Mg7In (P-6m2)

The starting structure is a calculated one from the Open Quantum Materials Database.

The geometry is from r2SCAN (our DFT code, 500 eV cutoff) under symmetry constraints. Values from PBEsol (our DFT code) and the machine-learned potential PET-MAD-S 1.6 follow a separate relaxation.

Computing times, on virtual CPUs of a shared AMD EPYC server
Method | k-points | One run
r2SCAN (our DFT code) | 7×7×7 | 51 s on 1 CPU
PBEsol (our DFT code) | 7×7×7 | 27 s on 1 CPU
SCAN (VASP) | 7×7×7 | not given
HSE06 (our DFT code) | 6×6×6 | 47 s on 6 CPUs
PET-MAD-S 1.6 | n/a | under 1 s on 1 CPU
One run is the wall time to compute the 8-atom cell from scratch, at fixed geometry with those k-points, plus any analysis of its bands, orbitals and charges, which differs between methods.

The resistivity is only the part that phonons cause in a perfect, ordered crystal, by the Boltzmann equation with harmonic phonons and no thermal expansion. In tests, half of 74 compounds measured 1.1 to 2 times r2SCAN's value, or 1.2 to 2.1 times PBEsol's, in part from their defects. A quarter measured more, carbides often several times as much, and a few about a third less than was computed. The mean over directions is the inverse of the mean conductivity, and is near a polycrystal's value.

The crystal is hexagonal (P-6m2). Its primitive cell in POSCAR format:
Mg7In
1.0
6.3903 0 0
-3.1952 5.5342 0
0 0 5.0836
Mg In
7 1
Direct
0 0 0
0.5015 0.4985 0
0.9971 0.4985 0
0.5015 0.0029 0
0.8339 0.1661 0.5
0.3322 0.1661 0.5
0.8339 0.6678 0.5
0.3333 0.6667 0.5

Method | Formation energy (eV/atom) | Volume per atom (Å³) | Resistivity from phonons at 300 K (mean over directions), in μΩ cm | Bulk modulus (GPa)
r2SCAN | −0.042 | 22.47 | 8.5 | n/a
PBEsol | −0.040 | 22.38 | 8.1 | 39
PET-MAD-S 1.6 | −0.054 | 22.53 | n/a | 40

It has no band gap in r2SCAN, and the states at the Fermi level are mainly Mg p and Mg s. It has none in HSE06 either.

At 0 K, r2SCAN finds no imaginary vibration in a supercell of 64 atoms.